Relaxed structures: FeWO4

Shear strain was applied to FeWO4 between [100] and [010]. The strain is the decrease of the right angle between them, in hundredths of a radian. Only the atoms relaxed in the strained cells.

FeWO4 (P2/c), spin-polarized, relaxed in PBEsol (VASP):
{"group": "P2/c", "cell": {"a": 4.647, "b": 5.66, "c": 4.931, "beta": 90.42}, "sites": [["Fe", "2e", 0, 0.3481, 0.25], ["O", "4g", 0.2408, 0.3744, 0.9016], ["O", "4g", 0.2783, 0.1122, 0.4249], ["W", "2f", 0.5, 0.1725, 0.75]]}

FeWO4 (P2/c), +0.75% shear strain between [100] and [010], spin-polarized, relaxed in PBEsol (VASP):
{"group": "P-1", "cell": {"a": 4.647, "b": 4.93, "c": 5.659, "alpha": 90.0, "beta": 89.57, "gamma": 89.58}, "sites": [["Fe", "2i", 0.0001, 0.2508, 0.6517], ["O", "2i", 0.2401, 0.0984, 0.3743], ["O", "2i", 0.2415, 0.5984, 0.6255], ["O", "2i", 0.2781, 0.0753, 0.8882], ["O", "2i", 0.2783, 0.575, 0.1126], ["W", "2i", 0.4981, 0.7503, 0.8275]]}

FeWO4 (P2/c), +1.5% shear strain between [100] and [010], spin-polarized, relaxed in PBEsol (VASP):
{"group": "P-1", "cell": {"a": 4.647, "b": 4.93, "c": 5.659, "alpha": 89.99, "beta": 89.14, "gamma": 89.58}, "sites": [["Fe", "2i", 0.0002, 0.2514, 0.6515], ["O", "2i", 0.2394, 0.0984, 0.3741], ["O", "2i", 0.2422, 0.5984, 0.6255], ["O", "2i", 0.278, 0.0755, 0.8885], ["O", "2i", 0.2784, 0.5749, 0.1131], ["W", "2i", 0.4961, 0.7506, 0.8276]]}

FeWO4 (P2/c), +2.25% shear strain between [100] and [010], spin-polarized, relaxed in PBEsol (VASP):
{"group": "P-1", "cell": {"a": 4.647, "b": 4.93, "c": 5.659, "alpha": 89.99, "beta": 88.71, "gamma": 89.58}, "sites": [["Fe", "2i", 0.0003, 0.2522, 0.6512], ["O", "2i", 0.2388, 0.0984, 0.3739], ["O", "2i", 0.2429, 0.5984, 0.6255], ["O", "2i", 0.2779, 0.0757, 0.8889], ["O", "2i", 0.2785, 0.5748, 0.1136], ["W", "2i", 0.4942, 0.7508, 0.8277]]}
